Relaxed structures: Al2SiO5

In Al2SiO5, one Si atom in 4 (site 1 of 2) was replaced by Be or Ru. All runs used one cell of 32 atoms, in which the atoms and the lattice relaxed.

Be substituting for Si (site 1 of 2) in Al2SiO5 (P-1), 1 in 4, spin-polarized, relaxed in r2SCAN:
32
Lattice="5.5567 0.0007 -0.006 1.3699 6.9667 0.0225 -0.0037 2.2233 7.5575" pbc="T T T"
O 0.594 2.154 0.403
O 3.521 2.117 0.483
Be 2.122 5.018 0.548
Al 2.015 0.949 0.642
O 4.711 6.538 1.123
O 2.161 6.568 1.178
O 2.112 3.99 1.773
O 4.825 4.098 2.067
Al 3.446 2.78 2.265
Al 0.701 2.952 2.256
O 1.951 1.558 2.391
Si 4.793 5.676 2.516
O 4.951 1.682 2.783
Al 2 7.137 2.925
O 6.132 5.991 3.386
O 3.515 6.063 3.451
O 3.415 3.138 4.132
O 0.773 3.202 4.21
Al 4.906 2.054 4.625
O 1.973 7.523 4.788
Si 2.126 3.507 5.052
O 4.992 7.643 5.18
Al 6.248 6.257 5.318
Al 3.453 6.449 5.293
O 2.104 5.09 5.484
O 4.814 5.203 5.829
O 4.782 2.619 6.413
O 2.211 2.646 6.451
Al 4.883 8.219 6.945
Si 4.805 4.126 7.075
O 6.349 7.023 7.145
O 3.384 7.084 7.054

Be substituting for Si (site 1 of 2) in Al2SiO5 (P-1), 1 in 4, spin-polarized, relaxed in PBEsol:
32
Lattice="5.5749 0.0012 -0.0104 1.375 6.9754 0.0218 -0.0095 2.2264 7.5681" pbc="T T T"
O 0.594 2.161 0.409
O 3.522 2.124 0.481
Be 2.12 5.043 0.515
Al 2.015 0.938 0.641
O 4.731 6.558 1.128
O 2.163 6.576 1.174
O 2.117 3.999 1.765
O 4.832 4.101 2.066
Al 3.456 2.779 2.265
Al 0.697 2.957 2.255
O 1.958 1.563 2.394
Si 4.805 5.685 2.523
O 4.963 1.682 2.78
Al 1.998 7.136 2.922
O 6.154 5.99 3.395
O 3.518 6.07 3.458
O 3.428 3.143 4.131
O 0.772 3.21 4.21
Al 4.923 2.053 4.63
O 1.979 7.537 4.787
Si 2.133 3.51 5.058
O 5.004 7.656 5.174
Al 3.463 6.468 5.306
Al 6.273 6.274 5.354
O 2.115 5.098 5.498
O 4.822 5.207 5.823
O 4.794 2.622 6.418
O 2.216 2.641 6.459
Al 4.912 8.208 6.966
Si 4.81 4.135 7.081
O 6.361 7.026 7.142
O 3.398 7.097 7.062

Ru substituting for Si (site 1 of 2) in Al2SiO5 (P-1), 1 in 4, relaxed in r2SCAN:
32
Lattice="5.5931 0.0084 0.0036 1.3884 7.0799 -0.0469 0.0124 2.1809 7.6255" pbc="T T T"
O 0.613 2.259 0.4
O 3.572 2.168 0.513
Al 2.032 1.02 0.636
Ru 2.096 5.051 0.555
O 4.72 6.578 1.052
O 2.124 6.861 1.117
O 2.157 3.937 2.03
O 4.882 4.121 2.109
Al 0.685 2.909 2.335
O 1.975 1.539 2.416
Al 3.517 2.708 2.359
Si 4.841 5.736 2.46
O 4.999 1.677 2.847
Al 2.047 7.241 2.903
O 6.195 6.068 3.308
O 3.554 6.12 3.389
O 3.461 3.109 4.201
O 0.804 3.164 4.273
Al 4.966 2.032 4.717
O 2.001 7.571 4.732
Si 2.163 3.52 5.099
O 5.034 7.717 5.116
Al 3.503 6.48 5.232
Al 6.288 6.308 5.266
O 2.13 5.131 5.451
O 4.871 5.205 5.816
O 4.821 2.645 6.483
O 2.249 2.689 6.517
O 3.516 7.141 6.945
Al 4.923 8.342 6.895
O 6.288 7.085 7.02
Si 4.878 4.177 7.124

Ru substituting for Si (site 1 of 2) in Al2SiO5 (P-1), 1 in 4, relaxed in PBEsol:
32
Lattice="5.6036 0.0068 0.0011 1.3889 7.0913 -0.051 0.0084 2.1809 7.6406" pbc="T T T"
O 0.614 2.268 0.405
O 3.572 2.173 0.513
Al 2.033 1.016 0.634
Ru 2.106 5.048 0.564
O 4.726 6.597 1.051
O 2.119 6.865 1.102
O 2.161 3.947 2.039
O 4.883 4.121 2.104
Al 0.681 2.911 2.333
O 1.975 1.538 2.42
Al 3.521 2.705 2.361
Si 4.843 5.743 2.459
O 5.003 1.67 2.848
Al 2.043 7.247 2.898
O 6.203 6.07 3.313
O 3.55 6.127 3.392
O 3.471 3.109 4.204
O 0.801 3.17 4.275
Al 4.978 2.028 4.725
O 2.001 7.584 4.735
Si 2.168 3.522 5.106
O 5.038 7.724 5.124
Al 3.504 6.491 5.24
Al 6.298 6.312 5.272
O 2.134 5.139 5.461
O 4.873 5.213 5.825
O 4.829 2.644 6.494
O 2.251 2.687 6.528
Al 4.933 8.354 6.908
O 6.313 7.102 7.025
O 3.509 7.159 6.957
Si 4.879 4.181 7.137
